Relaxed structures: Ga4BP5

In Ga4BP5, every Ga atom was replaced by Al or In. Each began in the structure of Ga4BP5, and the atoms and the lattice relaxed within its symmetry.

Ga4BP5 (R3m), relaxed in r2SCAN (our DFT code):
{"group": "R3m", "cell": {"a": 3.737, "c": 46.002}, "sites": [["B", "3a", 0, 0, 0.5983], ["Ga", "3a", 0, 0, 0.204], ["Ga", "3a", 0, 0, 0.3987], ["Ga", "3a", 0, 0, 0.8014], ["Ga", "3a", 0, 0, 0.9961], ["P", "3a", 0, 0, 0.153], ["P", "3a", 0, 0, 0.3477], ["P", "3a", 0, 0, 0.5557], ["P", "3a", 0, 0, 0.7504], ["P", "3a", 0, 0, 0.9449]]}

Ga4BP5 (R3m), relaxed in vdW-DF2 (VASP):
{"group": "R3m", "cell": {"a": 3.855, "c": 47.258}, "sites": [["B", "3a", 0, 0, 0.4023], ["Ga", "3a", 0, 0, 0.004], ["Ga", "3a", 0, 0, 0.1984], ["Ga", "3a", 0, 0, 0.6012], ["Ga", "3a", 0, 0, 0.7957], ["P", "3a", 0, 0, 0.0554], ["P", "3a", 0, 0, 0.2497], ["P", "3a", 0, 0, 0.444], ["P", "3a", 0, 0, 0.6525], ["P", "3a", 0, 0, 0.8468]]}

Ga4BP5 (R3m), relaxed in r2SCAN+SOC (our DFT code):
{"group": "R3m", "cell": {"a": 3.737, "c": 46.0}, "sites": [["B", "3a", 0, 0, 0.5983], ["Ga", "3a", 0, 0, 0.2039], ["Ga", "3a", 0, 0, 0.3987], ["Ga", "3a", 0, 0, 0.8014], ["Ga", "3a", 0, 0, 0.9961], ["P", "3a", 0, 0, 0.153], ["P", "3a", 0, 0, 0.3477], ["P", "3a", 0, 0, 0.5557], ["P", "3a", 0, 0, 0.7504], ["P", "3a", 0, 0, 0.9449]]}

Ga4BP5 (R3m), relaxed in HSE12 (our DFT code):
{"group": "R3m", "cell": {"a": 3.734, "c": 46.037}, "sites": [["B", "3a", 0, 0, 0.4017], ["Ga", "3a", 0, 0, 0.0041], ["Ga", "3a", 0, 0, 0.1986], ["Ga", "3a", 0, 0, 0.6014], ["Ga", "3a", 0, 0, 0.7959], ["P", "3a", 0, 0, 0.0553], ["P", "3a", 0, 0, 0.2496], ["P", "3a", 0, 0, 0.4442], ["P", "3a", 0, 0, 0.6524], ["P", "3a", 0, 0, 0.8469]]}

Ga4BP5 (R3m), relaxed in LDA (SIESTA):
{"group": "R3m", "cell": {"a": 3.709, "c": 45.771}, "sites": [["B", "3a", 0, 0, 0.4014], ["Ga", "3a", 0, 0, 0.0041], ["Ga", "3a", 0, 0, 0.1987], ["Ga", "3a", 0, 0, 0.6014], ["Ga", "3a", 0, 0, 0.796], ["P", "3a", 0, 0, 0.0553], ["P", "3a", 0, 0, 0.2496], ["P", "3a", 0, 0, 0.4442], ["P", "3a", 0, 0, 0.6524], ["P", "3a", 0, 0, 0.8469]]}

Al4BP5 (R3m), relaxed in PBEsol (our DFT code):
{"group": "R3m", "cell": {"a": 3.736, "c": 46.413}, "sites": [["Al", "3a", 0, 0, 0.204], ["Al", "3a", 0, 0, 0.3985], ["Al", "3a", 0, 0, 0.8012], ["Al", "3a", 0, 0, 0.9957], ["B", "3a", 0, 0, 0.5985], ["P", "3a", 0, 0, 0.1532], ["P", "3a", 0, 0, 0.3477], ["P", "3a", 0, 0, 0.5561], ["P", "3a", 0, 0, 0.7505], ["P", "3a", 0, 0, 0.9447]]}

Al4BP5 (R3m), relaxed in vdW-DF2 (VASP):
{"group": "R3m", "cell": {"a": 3.824, "c": 46.955}, "sites": [["Al", "3a", 0, 0, 0.204], ["Al", "3a", 0, 0, 0.3988], ["Al", "3a", 0, 0, 0.8014], ["Al", "3a", 0, 0, 0.9963], ["B", "3a", 0, 0, 0.5978], ["P", "3a", 0, 0, 0.1529], ["P", "3a", 0, 0, 0.3477], ["P", "3a", 0, 0, 0.5555], ["P", "3a", 0, 0, 0.7503], ["P", "3a", 0, 0, 0.9451]]}

Al4BP5 (R3m), relaxed in r2SCAN+SOC (our DFT code):
{"group": "R3m", "cell": {"a": 3.752, "c": 46.408}, "sites": [["Al", "3a", 0, 0, 0.004], ["Al", "3a", 0, 0, 0.1987], ["Al", "3a", 0, 0, 0.6014], ["Al", "3a", 0, 0, 0.7961], ["B", "3a", 0, 0, 0.4017], ["P", "3a", 0, 0, 0.055], ["P", "3a", 0, 0, 0.2496], ["P", "3a", 0, 0, 0.4442], ["P", "3a", 0, 0, 0.6522], ["P", "3a", 0, 0, 0.847]]}

Al4BP5 (R3m), relaxed in HSE06 (our DFT code):
{"group": "R3m", "cell": {"a": 3.743, "c": 46.4}, "sites": [["Al", "3a", 0, 0, 0.204], ["Al", "3a", 0, 0, 0.3985], ["Al", "3a", 0, 0, 0.8013], ["Al", "3a", 0, 0, 0.9959], ["B", "3a", 0, 0, 0.5984], ["P", "3a", 0, 0, 0.1531], ["P", "3a", 0, 0, 0.3477], ["P", "3a", 0, 0, 0.5559], ["P", "3a", 0, 0, 0.7504], ["P", "3a", 0, 0, 0.9448]]}

Al4BP5 (R3m), relaxed in HSE12 (our DFT code):
{"group": "R3m", "cell": {"a": 3.738, "c": 46.342}, "sites": [["Al", "3a", 0, 0, 0.204], ["Al", "3a", 0, 0, 0.3985], ["Al", "3a", 0, 0, 0.8013], ["Al", "3a", 0, 0, 0.9959], ["B", "3a", 0, 0, 0.5984], ["P", "3a", 0, 0, 0.1531], ["P", "3a", 0, 0, 0.3477], ["P", "3a", 0, 0, 0.5559], ["P", "3a", 0, 0, 0.7504], ["P", "3a", 0, 0, 0.9448]]}

Al4BP5 (R3m), relaxed in LDA (SIESTA):
{"group": "R3m", "cell": {"a": 3.722, "c": 46.234}, "sites": [["Al", "3a", 0, 0, 0.2039], ["Al", "3a", 0, 0, 0.3985], ["Al", "3a", 0, 0, 0.8012], ["Al", "3a", 0, 0, 0.9958], ["B", "3a", 0, 0, 0.5986], ["P", "3a", 0, 0, 0.1532], ["P", "3a", 0, 0, 0.3477], ["P", "3a", 0, 0, 0.556], ["P", "3a", 0, 0, 0.7504], ["P", "3a", 0, 0, 0.9448]]}

In4BP5 (R3m), unstable to distortion according to a learned potential, relaxed in PBEsol (our DFT code):
{"group": "R3m", "cell": {"a": 3.985, "c": 49.389}, "sites": [["B", "3a", 0, 0, 0.4024], ["In", "3a", 0, 0, 0.0061], ["In", "3a", 0, 0, 0.1983], ["In", "3a", 0, 0, 0.6022], ["In", "3a", 0, 0, 0.7944], ["P", "3a", 0, 0, 0.0575], ["P", "3a", 0, 0, 0.2492], ["P", "3a", 0, 0, 0.4415], ["P", "3a", 0, 0, 0.6531], ["P", "3a", 0, 0, 0.8453]]}

In4BP5 (R3m), unstable to distortion according to a learned potential, relaxed in vdW-DF2 (VASP):
{"group": "R3m", "cell": {"a": 4.154, "c": 50.881}, "sites": [["B", "3a", 0, 0, 0.5967], ["In", "3a", 0, 0, 0.2059], ["In", "3a", 0, 0, 0.3981], ["In", "3a", 0, 0, 0.802], ["In", "3a", 0, 0, 0.9942], ["P", "3a", 0, 0, 0.1546], ["P", "3a", 0, 0, 0.3467], ["P", "3a", 0, 0, 0.5586], ["P", "3a", 0, 0, 0.7506], ["P", "3a", 0, 0, 0.9426]]}

In4BP5 (R3m), unstable to distortion according to a learned potential, relaxed in r2SCAN+SOC (our DFT code):
{"group": "R3m", "cell": {"a": 4.012, "c": 49.553}, "sites": [["B", "3a", 0, 0, 0.4027], ["In", "3a", 0, 0, 0.0058], ["In", "3a", 0, 0, 0.1982], ["In", "3a", 0, 0, 0.602], ["In", "3a", 0, 0, 0.7944], ["P", "3a", 0, 0, 0.0572], ["P", "3a", 0, 0, 0.2493], ["P", "3a", 0, 0, 0.4418], ["P", "3a", 0, 0, 0.653], ["P", "3a", 0, 0, 0.8454]]}

In4BP5 (R3m), unstable to distortion according to a learned potential, relaxed in HSE06 (our DFT code):
{"group": "R3m", "cell": {"a": 4.003, "c": 49.52}, "sites": [["B", "3a", 0, 0, 0.4027], ["In", "3a", 0, 0, 0.0059], ["In", "3a", 0, 0, 0.1982], ["In", "3a", 0, 0, 0.602], ["In", "3a", 0, 0, 0.7944], ["P", "3a", 0, 0, 0.0573], ["P", "3a", 0, 0, 0.2493], ["P", "3a", 0, 0, 0.4418], ["P", "3a", 0, 0, 0.6531], ["P", "3a", 0, 0, 0.8454]]}

In4BP5 (R3m), unstable to distortion according to a learned potential, relaxed in HSE12 (our DFT code):
{"group": "R3m", "cell": {"a": 3.995, "c": 49.428}, "sites": [["B", "3a", 0, 0, 0.5974], ["In", "3a", 0, 0, 0.2056], ["In", "3a", 0, 0, 0.398], ["In", "3a", 0, 0, 0.8018], ["In", "3a", 0, 0, 0.9941], ["P", "3a", 0, 0, 0.1546], ["P", "3a", 0, 0, 0.3469], ["P", "3a", 0, 0, 0.5582], ["P", "3a", 0, 0, 0.7508], ["P", "3a", 0, 0, 0.9427]]}

In4BP5 (R3m), unstable to distortion according to a learned potential, relaxed in LDA (SIESTA):
{"group": "R3m", "cell": {"a": 3.971, "c": 49.211}, "sites": [["B", "3a", 0, 0, 0.4022], ["In", "3a", 0, 0, 0.0061], ["In", "3a", 0, 0, 0.1983], ["In", "3a", 0, 0, 0.6022], ["In", "3a", 0, 0, 0.7944], ["P", "3a", 0, 0, 0.0574], ["P", "3a", 0, 0, 0.2493], ["P", "3a", 0, 0, 0.4416], ["P", "3a", 0, 0, 0.6532], ["P", "3a", 0, 0, 0.8454]]}

In4BP5 (R3m), held on the lattice of Ga4BP5, relaxed in r2SCAN (our DFT code):
{"group": "R3m", "cell": {"a": 3.737, "c": 45.999}, "sites": [["B", "3a", 0, 0, 0.4006], ["In", "3a", 0, 0, 0.0068], ["In", "3a", 0, 0, 0.1985], ["In", "3a", 0, 0, 0.6027], ["In", "3a", 0, 0, 0.7944], ["P", "3a", 0, 0, 0.0582], ["P", "3a", 0, 0, 0.2493], ["P", "3a", 0, 0, 0.4409], ["P", "3a", 0, 0, 0.6534], ["P", "3a", 0, 0, 0.8451]]}

In4BP5 (R3m), held on the lattice of Ga4BP5, relaxed in PBEsol (our DFT code):
{"group": "R3m", "cell": {"a": 3.723, "c": 45.915}, "sites": [["B", "3a", 0, 0, 0.5999], ["In", "3a", 0, 0, 0.2058], ["In", "3a", 0, 0, 0.3971], ["In", "3a", 0, 0, 0.8015], ["In", "3a", 0, 0, 0.9927], ["P", "3a", 0, 0, 0.1551], ["P", "3a", 0, 0, 0.3464], ["P", "3a", 0, 0, 0.5595], ["P", "3a", 0, 0, 0.7508], ["P", "3a", 0, 0, 0.9413]]}

In4BP5 (R3m), held on the lattice of Ga4BP5, relaxed in vdW-DF2 (VASP):
{"group": "R3m", "cell": {"a": 3.855, "c": 47.253}, "sites": [["B", "3a", 0, 0, 0.4014], ["In", "3a", 0, 0, 0.0066], ["In", "3a", 0, 0, 0.1983], ["In", "3a", 0, 0, 0.6025], ["In", "3a", 0, 0, 0.7943], ["P", "3a", 0, 0, 0.058], ["P", "3a", 0, 0, 0.2493], ["P", "3a", 0, 0, 0.441], ["P", "3a", 0, 0, 0.6534], ["P", "3a", 0, 0, 0.8452]]}

In4BP5 (R3m), held on the lattice of Ga4BP5, relaxed in r2SCAN+SOC (our DFT code):
{"group": "R3m", "cell": {"a": 3.737, "c": 45.997}, "sites": [["B", "3a", 0, 0, 0.5994], ["In", "3a", 0, 0, 0.2056], ["In", "3a", 0, 0, 0.3973], ["In", "3a", 0, 0, 0.8015], ["In", "3a", 0, 0, 0.9932], ["P", "3a", 0, 0, 0.1549], ["P", "3a", 0, 0, 0.3466], ["P", "3a", 0, 0, 0.559], ["P", "3a", 0, 0, 0.7507], ["P", "3a", 0, 0, 0.9418]]}

In4BP5 (R3m), held on the lattice of Ga4BP5, relaxed in HSE06 (our DFT code):
{"group": "R3m", "cell": {"a": 3.74, "c": 46.107}, "sites": [["B", "3a", 0, 0, 0.5993], ["In", "3a", 0, 0, 0.2056], ["In", "3a", 0, 0, 0.3973], ["In", "3a", 0, 0, 0.8015], ["In", "3a", 0, 0, 0.9931], ["P", "3a", 0, 0, 0.1549], ["P", "3a", 0, 0, 0.3466], ["P", "3a", 0, 0, 0.5591], ["P", "3a", 0, 0, 0.7508], ["P", "3a", 0, 0, 0.9418]]}

In4BP5 (R3m), held on the lattice of Ga4BP5, relaxed in HSE12 (our DFT code):
{"group": "R3m", "cell": {"a": 3.734, "c": 46.035}, "sites": [["B", "3a", 0, 0, 0.5993], ["In", "3a", 0, 0, 0.2056], ["In", "3a", 0, 0, 0.3973], ["In", "3a", 0, 0, 0.8015], ["In", "3a", 0, 0, 0.9932], ["P", "3a", 0, 0, 0.1549], ["P", "3a", 0, 0, 0.3466], ["P", "3a", 0, 0, 0.559], ["P", "3a", 0, 0, 0.7508], ["P", "3a", 0, 0, 0.9419]]}

In4BP5 (R3m), held on the lattice of Ga4BP5, relaxed in LDA (SIESTA):
{"group": "R3m", "cell": {"a": 3.71, "c": 45.766}, "sites": [["B", "3a", 0, 0, 0.4], ["In", "3a", 0, 0, 0.0073], ["In", "3a", 0, 0, 0.1985], ["In", "3a", 0, 0, 0.6029], ["In", "3a", 0, 0, 0.7942], ["P", "3a", 0, 0, 0.0587], ["P", "3a", 0, 0, 0.2493], ["P", "3a", 0, 0, 0.4406], ["P", "3a", 0, 0, 0.6537], ["P", "3a", 0, 0, 0.8449]]}
